Relaxed structures: WSiC2

Superlattices of WSiC2 and VSiC2 were built with (0001) interfaces. Each has n planes of W and then n of V, and n was varied. Indices refer to the conventional cell of the ordered crystal (P63mc). Each stands free: its atoms and lattice relaxed, so the two kinds of layer share one in-plane lattice. The two pure crystals are given unstrained, in the same structure.

VWSi2C4 (P3m1), 2 + 2 superlattice, relaxed in PBE (Quantum ESPRESSO):
{"group": "P3m1", "cell": {"a": 3.11, "c": 21.827}, "sites": [["C", "1a", 0, 0, 0.2551], ["C", "1a", 0, 0, 0.4951], ["C", "1a", 0, 0, 0.7371], ["C", "1a", 0, 0, 0.9962], ["C", "1b", "1/3", "2/3", 0.3809], ["C", "1b", "1/3", "2/3", 0.8802], ["C", "1c", "2/3", "1/3", 0.1394], ["C", "1c", "2/3", "1/3", 0.622], ["Si", "1b", "1/3", "2/3", 0.4698], ["Si", "1b", "1/3", "2/3", 0.9708], ["Si", "1c", "2/3", "1/3", 0.2287], ["Si", "1c", "2/3", "1/3", 0.7117], ["V", "1a", 0, 0, 0.347], ["V", "1a", 0, 0, 0.5885], ["W", "1a", 0, 0, 0.0937], ["W", "1a", 0, 0, 0.8355]]}
